Computed properties of FeCoGaGe (P4/nmm)

This crystal was derived from Co2AlGe (Fm-3m) by replacing Al by Ga, then making a 1 + 1 superlattice of Co and Fe (001) planes (on the ordered crystal's own axes).

Method
Structure relaxed by PBEsol in the program GPAW. Also run on that structure: r2SCAN (VASP). Relaxed separately: the machine-learned potential MACE-MPA-0.

Computing times, on virtual CPUs of a shared Intel Xeon server
Method | k-points | One run
PBEsol (GPAW) | 9×9×6 | 98 s on 2 CPUs
r2SCAN (VASP) | 9×9×6 | not given
MACE-MPA-0 | n/a | under 1 s on 1 CPU
PBEsol+DMFT (w2dynamics) | 8×8×6 | not given
One run is the wall time to compute the 8-atom cell from scratch, at fixed geometry with those k-points, plus any analysis of its bands, orbitals and charges, which differs between methods. DMFT's k-points and times are for primitive cells, which can have fewer atoms, and one run covers its bands and all the iterations of its loop.

The properties listed below are for a state with no moment on Co or Fe. The density of states is a broadened average over interpolated bands, and can be 20% or more from the value at the Fermi level itself.

Structure
Tetragonal, P4/nmm (No. 129, origin choice 1), with a = 4.052 Å, c = 5.679 Å
Ga 2c (0, 1/2, 0.251)
Fe 2a (0, 0, 0)
Co 2b (0, 0, 1/2)
Ge 2c (1/2, 0, 0.244)

Properties
Property | Method and value
Formation energy (eV/atom) | PBEsol gives −0.196, MACE-MPA-0 gives −0.113
Volume per atom (Å³) | PBEsol gives 11.65, MACE-MPA-0 gives 11.94
Bulk modulus (GPa) | MACE-MPA-0 gives 172
Density of states within 0.4 eV of E_F (states/eV per atom) | PBEsol gives 0.59, r2SCAN gives 0.47

It has no band gap in PBEsol, and the states at the Fermi level are mainly Co d and Fe d. Dynamical mean-field theory (PBEsol+DMFT in w2dynamics; U = 7.3 eV and J = 0.88 eV on Co d; U = 6.6 eV and J = 0.82 eV on Fe d) describes the paramagnet at 600 K. Such results depend on U and J. The paramagnet is a Fermi liquid. It has a mass enhancement of 1.4 and no large unscreened d moment.

Stability
At 0 K, MACE-MPA-0 finds no imaginary vibration in a supercell of 64 atoms.